Relaxed structures: PbMoF6

A uniaxial stress strained PbMoF6 along [0001]. Positive strain is tensile. Indices refer to the conventional cell of the ordered crystal (P312). The atoms and the rest of the lattice relaxed, so that the only stress is the imposed one.

PbMoF6 (P312), spin-polarized, relaxed in HSE06 (VASP):
{"group": "P312", "cell": {"a": 5.498, "c": 5.392}, "sites": [["F", "6l", 0.0525, 0.3816, 0.2796], ["Mo", "1d", "1/3", "2/3", 0.5], ["Pb", "1a", 0, 0, 0]]}

PbMoF6 (P312), spin-polarized, relaxed in PBEsol (GPAW):
{"group": "P312", "cell": {"a": 5.413, "c": 5.319}, "sites": [["F", "6l", 0.0434, 0.3789, 0.2796], ["Mo", "1d", "1/3", "2/3", 0.5], ["Pb", "1a", 0, 0, 0]]}

PbMoF6 (P312), -3% uniaxial strain along [0001], spin-polarized, relaxed in HSE06 (VASP):
{"group": "P312", "cell": {"a": 5.59, "c": 5.229}, "sites": [["F", "6l", 0.0551, 0.384, 0.2762], ["Mo", "1d", "1/3", "2/3", 0.5], ["Pb", "1a", 0, 0, 0]]}

PbMoF6 (P312), -3% uniaxial strain along [0001], spin-polarized, relaxed in PBEsol (GPAW):
{"group": "P312", "cell": {"a": 5.509, "c": 5.159}, "sites": [["F", "6l", 0.0463, 0.381, 0.2767], ["Mo", "1d", "1/3", "2/3", 0.5], ["Pb", "1a", 0, 0, 0]]}

PbMoF6 (P312), -3% uniaxial strain along [0001], spin-polarized, relaxed in r2SCAN (VASP):
{"group": "P312", "cell": {"a": 5.483, "c": 5.267}, "sites": [["F", "6l", 0.045, 0.3813, 0.2764], ["Mo", "1d", "1/3", "2/3", 0.5], ["Pb", "1a", 0, 0, 0]]}

PbMoF6 (P312), -1.5% uniaxial strain along [0001], spin-polarized, relaxed in HSE06 (VASP):
{"group": "P312", "cell": {"a": 5.548, "c": 5.31}, "sites": [["F", "6l", 0.054, 0.3827, 0.278], ["Mo", "1d", "1/3", "2/3", 0.5], ["Pb", "1a", 0, 0, 0]]}

PbMoF6 (P312), -1.5% uniaxial strain along [0001], spin-polarized, relaxed in PBEsol (GPAW):
{"group": "P312", "cell": {"a": 5.461, "c": 5.238}, "sites": [["F", "6l", 0.0448, 0.3801, 0.278], ["Mo", "1d", "1/3", "2/3", 0.5], ["Pb", "1a", 0, 0, 0]]}

PbMoF6 (P312), -1.5% uniaxial strain along [0001], spin-polarized, relaxed in r2SCAN (VASP):
{"group": "P312", "cell": {"a": 5.432, "c": 5.348}, "sites": [["F", "6l", 0.043, 0.3797, 0.2784], ["Mo", "1d", "1/3", "2/3", 0.5], ["Pb", "1a", 0, 0, 0]]}

PbMoF6 (P312), +1.5% uniaxial strain along [0001], spin-polarized, relaxed in HSE06 (VASP):
{"group": "P312", "cell": {"a": 5.454, "c": 5.472}, "sites": [["F", "6l", 0.0511, 0.3803, 0.2813], ["Mo", "1d", "1/3", "2/3", 0.5], ["Pb", "1a", 0, 0, 0]]}

PbMoF6 (P312), +1.5% uniaxial strain along [0001], spin-polarized, relaxed in PBEsol (GPAW):
{"group": "P312", "cell": {"a": 5.367, "c": 5.398}, "sites": [["F", "6l", 0.0418, 0.3775, 0.2813], ["Mo", "1d", "1/3", "2/3", 0.5], ["Pb", "1a", 0, 0, 0]]}

PbMoF6 (P312), +1.5% uniaxial strain along [0001], spin-polarized, relaxed in r2SCAN (VASP):
{"group": "P312", "cell": {"a": 5.332, "c": 5.511}, "sites": [["F", "6l", 0.0394, 0.3762, 0.2822], ["Mo", "1d", "1/3", "2/3", 0.5], ["Pb", "1a", 0, 0, 0]]}

PbMoF6 (P312), +3% uniaxial strain along [0001], spin-polarized, relaxed in HSE06 (VASP):
{"group": "P312", "cell": {"a": 5.409, "c": 5.553}, "sites": [["F", "6l", 0.0498, 0.3788, 0.283], ["Mo", "1d", "1/3", "2/3", 0.5], ["Pb", "1a", 0, 0, 0]]}

PbMoF6 (P312), +3% uniaxial strain along [0001], spin-polarized, relaxed in PBEsol (GPAW):
{"group": "P312", "cell": {"a": 5.319, "c": 5.478}, "sites": [["F", "6l", 0.0401, 0.3759, 0.2831], ["Mo", "1d", "1/3", "2/3", 0.5], ["Pb", "1a", 0, 0, 0]]}

PbMoF6 (P312), +3% uniaxial strain along [0001], spin-polarized, relaxed in r2SCAN (VASP):
{"group": "P312", "cell": {"a": 5.282, "c": 5.592}, "sites": [["F", "6l", 0.0377, 0.3744, 0.2839], ["Mo", "1d", "1/3", "2/3", 0.5], ["Pb", "1a", 0, 0, 0]]}

PbMoF6 (P312), +3% uniaxial strain along [0001], other dimensions held, spin-polarized, relaxed in HSE06 (VASP):
{"group": "P312", "cell": {"a": 5.5, "c": 5.553}, "sites": [["F", "6l", 0.0567, 0.3804, 0.2828], ["Mo", "1d", "1/3", "2/3", 0.5], ["Pb", "1a", 0, 0, 0]]}

PbMoF6 (P312), +3% uniaxial strain along [0001], other dimensions held, spin-polarized, relaxed in PBEsol (GPAW):
{"group": "P312", "cell": {"a": 5.415, "c": 5.478}, "sites": [["F", "6l", 0.0483, 0.3773, 0.2828], ["Mo", "1d", "1/3", "2/3", 0.5], ["Pb", "1a", 0, 0, 0]]}

PbMoF6 (P312), +3% uniaxial strain along [0001], other dimensions held, spin-polarized, relaxed in r2SCAN (VASP):
{"group": "P312", "cell": {"a": 5.381, "c": 5.592}, "sites": [["F", "6l", 0.0457, 0.3761, 0.2836], ["Mo", "1d", "1/3", "2/3", 0.5], ["Pb", "1a", 0, 0, 0]]}
